Relaxed structures: Bi3SbSTe5

Shear strain was applied to Bi3SbSTe5 between [010] and [100]. The strain is the decrease of the right angle between them, in hundredths of a radian. Indices refer to the conventional cell of the ordered crystal (P1). Only the atoms relaxed in the strained cells.

Bi3SbSTe5 (P1), +0.75% shear strain between [010] and [100], relaxed in r2SCAN+D3(BJ) (VASP):
10
Lattice="0.0162 4.3115 0 7.4414 0.0278 0.0129 -1.3671 -2.1607 -10.3219" pbc="T T T"
Te 2.367 0.005 -10.194
Te 6.042 2.18 -10.245
Bi 1.068 2.169 -8.281
Sb 4.988 0.027 -8.13
S -0.22 0.005 -6.921
Te 3.7 2.181 -6.525
Te 2.412 0 -3.754
Te 6.251 2.166 -3.782
Bi 4.948 0.013 -2.121
Bi 1.258 2.156 -1.908

Bi3SbSTe5 (P1), +0.75% shear strain between [010] and [100], relaxed in PBE+D3(BJ) (VASP) (doubtful: it relaxed to a cell whose proportions differ from the given one's by over 8%):
10
Lattice="0.0161 4.2995 -0.0006 7.4189 0.0277 -0.0011 -1.3441 -2.1533 -9.9847" pbc="T T T"
Te 2.405 0.006 -9.857
Te 6.029 2.177 -9.917
Sb 4.98 0.028 -7.851
Bi 1.082 2.157 -7.935
S -0.184 0.006 -6.571
Te 3.699 2.175 -6.206
Te 2.388 0.004 -3.769
Te 6.242 2.16 -3.801
Bi 4.934 0.012 -2.104
Bi 1.253 2.155 -1.906

Bi3SbSTe5 (P1), +1.5% shear strain between [010] and [100], relaxed in r2SCAN+D3(BJ) (VASP):
10
Lattice="0.0324 4.3115 0 7.4414 0.0557 0.0129 -1.3752 -2.1658 -10.3219" pbc="T T T"
Te 2.368 0.008 -10.196
Te 6.049 2.207 -10.243
Bi 1.077 2.181 -8.284
Sb 4.988 0.056 -8.128
S -0.22 0.009 -6.922
Te 3.708 2.208 -6.523
Te 2.411 0.001 -3.752
Te 6.26 2.174 -3.783
Bi 4.948 0.024 -2.123
Bi 1.266 2.157 -1.905

Bi3SbSTe5 (P1), +1.5% shear strain between [010] and [100], relaxed in PBE+D3(BJ) (VASP) (doubtful: it relaxed to a cell whose proportions differ from the given one's by over 8%):
10
Lattice="0.0322 4.2995 -0.0006 7.4189 0.0555 -0.0011 -1.3521 -2.1583 -9.9847" pbc="T T T"
Te 2.405 0.011 -9.857
Te 6.037 2.202 -9.917
Sb 4.98 0.054 -7.85
Bi 1.09 2.165 -7.935
S -0.184 0.011 -6.571
Te 3.707 2.199 -6.206
Te 2.388 0.007 -3.769
Te 6.25 2.171 -3.801
Bi 4.934 0.024 -2.105
Bi 1.261 2.158 -1.906

Bi3SbSTe5 (P1), +2.25% shear strain between [010] and [100], relaxed in r2SCAN+D3(BJ) (VASP):
10
Lattice="0.0485 4.3115 0.0001 7.4414 0.0836 0.0129 -1.3833 -2.1708 -10.3219" pbc="T T T"
Te 2.367 0.012 -10.196
Te 6.057 2.233 -10.243
Bi 1.085 2.194 -8.284
Sb 4.989 0.084 -8.128
S -0.22 0.014 -6.922
Te 3.716 2.235 -6.523
Te 2.411 0.002 -3.752
Te 6.268 2.182 -3.784
Bi 4.948 0.036 -2.124
Bi 1.274 2.158 -1.904

Bi3SbSTe5 (P1), +2.25% shear strain between [010] and [100], relaxed in PBE+D3(BJ) (VASP) (doubtful: it relaxed to a cell whose proportions differ from the given one's by over 8%):
10
Lattice="0.0484 4.2995 -0.0006 7.4189 0.0833 -0.0011 -1.3602 -2.1633 -9.9847" pbc="T T T"
Te 2.404 0.017 -9.857
Te 6.046 2.227 -9.918
Sb 4.98 0.08 -7.852
Bi 1.099 2.173 -7.934
S -0.185 0.017 -6.572
Te 3.716 2.222 -6.207
Te 2.388 0.011 -3.769
Te 6.258 2.181 -3.8
Bi 4.934 0.036 -2.103
Bi 1.269 2.161 -1.906
